Relaxed structures: YPdBi

One point defect at a time was put into YPdBi: Bi vacancy; Y-on-Bi antisite. The perfect cell has 24 atoms. Its lattice was held, and the atoms relaxed.

YPdBi (F-43m), relaxed in r2SCAN (our DFT code):
{"group": "F-43m", "cell": {"a": 6.687}, "sites": [["Bi", "4b", 0, 0, 0.5], ["Pd", "4d", 0.25, 0.25, 0.75], ["Y", "4a", 0, 0, 0]]}

YPdBi (F-43m), relaxed in TM (VASP):
{"group": "F-43m", "cell": {"a": 6.647}, "sites": [["Bi", "4b", 0, 0, 0.5], ["Pd", "4d", 0.25, 0.25, 0.75], ["Y", "4a", 0, 0, 0]]}

YPdBi (F-43m), relaxed in r2SCAN+D3(BJ)-ATM (our DFT code):
{"group": "F-43m", "cell": {"a": 6.66}, "sites": [["Bi", "4b", 0, 0, 0.5], ["Pd", "4d", 0.25, 0.25, 0.75], ["Y", "4a", 0, 0, 0]]}

A neutral Bi vacancy in YPdBi (F-43m), 24-atom cell, relaxed in r2SCAN (our DFT code):
{"group": "F-43m", "cell": {"a": 13.374}, "sites": [["Bi", "4c", 0.25, 0.25, 0.25], ["Bi", "24f", 0, 0, 0.2482], ["Pd", "16e", 0.1216, 0.1216, 0.6216], ["Pd", "16e", 0.1252, 0.1252, 0.1252], ["Y", "4a", 0, 0, 0], ["Y", "4b", 0, 0, 0.5], ["Y", "24g", 0.0024, 0.25, 0.75]]}

A neutral Bi vacancy in YPdBi (F-43m), 24-atom cell, relaxed in PBEsol (our DFT code):
{"group": "F-43m", "cell": {"a": 13.251}, "sites": [["Bi", "4c", 0.25, 0.25, 0.25], ["Bi", "24f", 0, 0, 0.2481], ["Pd", "16e", 0.1215, 0.1215, 0.6215], ["Pd", "16e", 0.1253, 0.1253, 0.1253], ["Y", "4a", 0, 0, 0], ["Y", "4b", 0, 0, 0.5], ["Y", "24g", 0.0026, 0.25, 0.75]]}

A neutral Bi vacancy in YPdBi (F-43m), 24-atom cell, relaxed in TM (VASP):
{"group": "F-43m", "cell": {"a": 13.295}, "sites": [["Bi", "4c", 0.25, 0.25, 0.25], ["Bi", "24f", 0, 0, 0.2482], ["Pd", "16e", 0.122, 0.122, 0.622], ["Pd", "16e", 0.1253, 0.1253, 0.1253], ["Y", "4a", 0, 0, 0], ["Y", "4b", 0, 0, 0.5], ["Y", "24g", 0.0024, 0.25, 0.75]]}

A neutral Bi vacancy in YPdBi (F-43m), 24-atom cell, relaxed in r2SCAN+D3(BJ)-ATM (our DFT code):
{"group": "F-43m", "cell": {"a": 13.321}, "sites": [["Bi", "4c", 0.25, 0.25, 0.25], ["Bi", "24f", 0, 0, 0.2482], ["Pd", "16e", 0.1218, 0.1218, 0.6218], ["Pd", "16e", 0.1253, 0.1253, 0.1253], ["Y", "4a", 0, 0, 0], ["Y", "4b", 0, 0, 0.5], ["Y", "24g", 0.0026, 0.25, 0.75]]}

A neutral Y-on-Bi antisite in YPdBi (F-43m), 24-atom cell, relaxed in r2SCAN (our DFT code):
{"group": "F-43m", "cell": {"a": 13.374}, "sites": [["Bi", "4c", 0.25, 0.25, 0.25], ["Bi", "24f", 0, 0, 0.251], ["Pd", "16e", 0.1237, 0.1237, 0.1237], ["Pd", "16e", 0.1289, 0.1289, 0.6289], ["Y", "4a", 0, 0, 0], ["Y", "4b", 0, 0, 0.5], ["Y", "4d", 0.25, 0.25, 0.75], ["Y", "24g", 0.006, 0.25, 0.25]]}

A neutral Y-on-Bi antisite in YPdBi (F-43m), 24-atom cell, relaxed in PBEsol (our DFT code):
{"group": "F-43m", "cell": {"a": 13.251}, "sites": [["Bi", "4c", 0.25, 0.25, 0.25], ["Bi", "24f", 0, 0, 0.2505], ["Pd", "16e", 0.1238, 0.1238, 0.1238], ["Pd", "16e", 0.1283, 0.1283, 0.6283], ["Y", "4a", 0, 0, 0], ["Y", "4b", 0, 0, 0.5], ["Y", "4d", 0.25, 0.25, 0.75], ["Y", "24g", 0.0059, 0.25, 0.25]]}

A neutral Y-on-Bi antisite in YPdBi (F-43m), 24-atom cell, relaxed in TM (VASP):
{"group": "F-43m", "cell": {"a": 13.295}, "sites": [["Bi", "4c", 0.25, 0.25, 0.25], ["Bi", "24f", 0, 0, 0.2504], ["Pd", "16e", 0.1237, 0.1237, 0.1237], ["Pd", "16e", 0.1279, 0.1279, 0.6279], ["Y", "4a", 0, 0, 0], ["Y", "4b", 0, 0, 0.5], ["Y", "4d", 0.25, 0.25, 0.75], ["Y", "24g", 0.0062, 0.25, 0.25]]}

A neutral Y-on-Bi antisite in YPdBi (F-43m), 24-atom cell, relaxed in r2SCAN+D3(BJ)-ATM (our DFT code):
{"group": "F-43m", "cell": {"a": 13.321}, "sites": [["Bi", "4c", 0.25, 0.25, 0.25], ["Bi", "24f", 0, 0, 0.251], ["Pd", "16e", 0.1237, 0.1237, 0.1237], ["Pd", "16e", 0.1288, 0.1288, 0.6288], ["Y", "4a", 0, 0, 0], ["Y", "4b", 0, 0, 0.5], ["Y", "4d", 0.25, 0.25, 0.75], ["Y", "24g", 0.006, 0.25, 0.25]]}
